Computed properties of CsLaSb2O7 (P4/mmm)

CsLaSb2O7 was modelled from CsLaNb2O7 (P4/mmm) by replacing Nb by Sb.

How was it computed?
Structure relaxed by r2SCAN in the program VASP. Also run on that structure: the hybrid HSE06@PBE (GPAW). Relaxed separately: PBE (VASP) and the machine-learned potential SevenNet-l3i5.

Computing times, on virtual CPUs of a shared server
Method | k-points | One run
r2SCAN (VASP) | 9×9×3 | not given
PBE (VASP) | 9×9×3 | not given
r2SCAN+rVV10 (VASP) | 9×9×3 | not given
HSE06@PBE (GPAW) | 5×5×2 | 6.2 min on 8 CPUs
SevenNet-l3i5 | n/a | under 1 s on 1 CPU
One run is the wall time to compute the 11-atom cell from scratch, at fixed geometry with those k-points, plus any analysis of its bands, orbitals and charges, which differs between methods.

A machine-learned potential finds that this structure, once disturbed, distorts and gains at least 6 meV per atom.

Where are the atoms?
data_CsLaSb2O7
_symmetry_space_group_name_H-M 'P4/mmm'
_symmetry_Int_Tables_number 123
_cell_length_a 3.934
_cell_length_b 3.934
_cell_length_c 11.247
_cell_angle_alpha 90
_cell_angle_beta 90
_cell_angle_gamma 90
loop_
_atom_site_label
_atom_site_fract_x
_atom_site_fract_y
_atom_site_fract_z
O1 0.5 0.5 0.3571
O2 0 0.5 0.1508
O3 0.5 0.5 0
Sb1 0.5 0.5 0.1936
Cs1 0 0 0.5
La1 0 0 0

Cs has 8 O at 3.21 Å; Sb has 6 O at 1.84 to 2.18 Å.

What does the calculation predict?
Band gap (eV): r2SCAN gives 0.77, HSE06@PBE gives 1.80, PBE gives 0.11
Formation energy (eV/atom): r2SCAN gives −2.165, PBE gives −1.922, SevenNet-l3i5 gives −1.935
Volume per atom (Å³): r2SCAN gives 15.83, PBE gives 16.46, SevenNet-l3i5 gives 16.39
Bulk modulus (GPa): SevenNet-l3i5 gives 72
Harmonic-mean electron mass (m_e): r2SCAN gives 0.280

In r2SCAN the gap is nearly direct; the valence edge is mainly O p; the conduction edge is mainly Sb s and O p.

What is known of its stability?
At 0 K, SevenNet-l3i5 finds a vibration that is very soft or unstable.